Relaxed structures: Cd4Hg2SeTe5

In Cd4Hg2SeTe5, every Cd atom was replaced by Mg, Mn or Pb. Each began in the structure of Cd4Hg2SeTe5, and the atoms and the lattice relaxed within its symmetry.

Cd4Hg2SeTe5 (Cm), relaxed in r2SCAN (VASP):
{"group": "Cm", "cell": {"a": 17.019, "b": 4.595, "c": 10.945, "beta": 105.63}, "sites": [["Cd", "2a", 0.0565, 0.5, 0.1107], ["Cd", "2a", 0.1132, 0.5, 0.7192], ["Cd", "2a", 0.28, 0, 0.0703], ["Cd", "2a", 0.4344, 0.5, 0.3827], ["Hg", "2a", 0.2238, 0, 0.4374], ["Hg", "2a", 0.3918, 0.5, 0.7809], ["Se", "2a", 0.3475, 0, 0.3206], ["Te", "2a", 0.0136, 0, 0.648], ["Te", "2a", 0.0658, 0, 0.2644], ["Te", "2a", 0.1826, 0.5, 0.9879], ["Te", "2a", 0.2394, 0.5, 0.5933], ["Te", "2a", 0.4014, 0, 0.9346]]}

Mg4Hg2SeTe5 (Cm), relaxed in PBEsol (VASP):
{"group": "Cm", "cell": {"a": 16.663, "b": 4.531, "c": 10.736, "beta": 105.35}, "sites": [["Hg", "2a", 0.2223, 0, 0.4361], ["Hg", "2a", 0.3944, 0.5, 0.7813], ["Mg", "2a", 0.0575, 0.5, 0.1117], ["Mg", "2a", 0.1126, 0.5, 0.7214], ["Mg", "2a", 0.28, 0, 0.0737], ["Mg", "2a", 0.4301, 0.5, 0.3807], ["Se", "2a", 0.3491, 0, 0.3188], ["Te", "2a", 0.0157, 0, 0.6434], ["Te", "2a", 0.0629, 0, 0.2621], ["Te", "2a", 0.184, 0.5, 0.9887], ["Te", "2a", 0.2395, 0.5, 0.5944], ["Te", "2a", 0.402, 0, 0.9376]]}

Mn4Hg2SeTe5 (Cm), spin-polarized, relaxed in PBEsol (VASP):
{"group": "Cm", "cell": {"a": 16.328, "b": 4.43, "c": 10.526, "beta": 105.3}, "sites": [["Hg", "2a", 0.2228, 0, 0.4334], ["Hg", "2a", 0.3958, 0.5, 0.7799], ["Mn", "2a", 0.057, 0.5, 0.1109], ["Mn", "2a", 0.1114, 0.5, 0.7252], ["Mn", "2a", 0.2795, 0, 0.0748], ["Mn", "2a", 0.4317, 0.5, 0.3776], ["Se", "2a", 0.3525, 0, 0.3173], ["Te", "2a", 0.0185, 0, 0.6383], ["Te", "2a", 0.0602, 0, 0.2563], ["Te", "2a", 0.1838, 0.5, 0.9898], ["Te", "2a", 0.2343, 0.5, 0.6], ["Te", "2a", 0.4025, 0, 0.9465]]}

Pb4Hg2SeTe5 (Cm), relaxed in PBEsol (VASP):
{"group": "Cm", "cell": {"a": 15.621, "b": 4.504, "c": 12.505, "beta": 99.87}, "sites": [["Hg", "2a", 0.2255, 0, 0.4363], ["Hg", "2a", 0.4292, 0.5, 0.8001], ["Pb", "2a", 0.1846, 0.5, 0.7567], ["Pb", "2a", 0.2253, 0, 0.0773], ["Pb", "2a", 0.4441, 0.5, 0.4202], ["Pb", "2a", 0.4823, 0, 0.1378], ["Se", "2a", 0.3648, 0, 0.2978], ["Te", "2a", 0.055, 0, 0.671], ["Te", "2a", 0.0932, 0, 0.2546], ["Te", "2a", 0.1137, 0.5, 0.9702], ["Te", "2a", 0.2876, 0.5, 0.5524], ["Te", "2a", 0.3446, 0, 0.8756]]}

Mn4Hg2SeTe5 (Cm), held on the lattice of Cd4Hg2SeTe5, spin-polarized, relaxed in r2SCAN (VASP):
{"group": "Cm", "cell": {"a": 17.018, "b": 4.597, "c": 10.943, "beta": 105.64}, "sites": [["Hg", "2a", 0.2213, 0, 0.4368], ["Hg", "2a", 0.3953, 0.5, 0.7821], ["Mn", "2a", 0.0578, 0.5, 0.1117], ["Mn", "2a", 0.112, 0.5, 0.7224], ["Mn", "2a", 0.2803, 0, 0.0724], ["Mn", "2a", 0.4316, 0.5, 0.3776], ["Se", "2a", 0.35, 0, 0.3162], ["Te", "2a", 0.0163, 0, 0.6416], ["Te", "2a", 0.0619, 0, 0.258], ["Te", "2a", 0.1833, 0.5, 0.9895], ["Te", "2a", 0.2367, 0.5, 0.5983], ["Te", "2a", 0.4035, 0, 0.9435]]}

Mn4Hg2SeTe5 (Cm), held on the lattice of Cd4Hg2SeTe5, spin-polarized, relaxed in PBEsol (VASP):
{"group": "Cm", "cell": {"a": 16.857, "b": 4.554, "c": 10.841, "beta": 105.64}, "sites": [["Hg", "2a", 0.2222, 0, 0.4351], ["Hg", "2a", 0.3942, 0.5, 0.7814], ["Mn", "2a", 0.0575, 0.5, 0.1107], ["Mn", "2a", 0.1114, 0.5, 0.7235], ["Mn", "2a", 0.2804, 0, 0.0737], ["Mn", "2a", 0.433, 0.5, 0.3775], ["Se", "2a", 0.3514, 0, 0.3164], ["Te", "2a", 0.0168, 0, 0.6412], ["Te", "2a", 0.0612, 0, 0.2558], ["Te", "2a", 0.1837, 0.5, 0.9899], ["Te", "2a", 0.2347, 0.5, 0.5989], ["Te", "2a", 0.4035, 0, 0.9459]]}
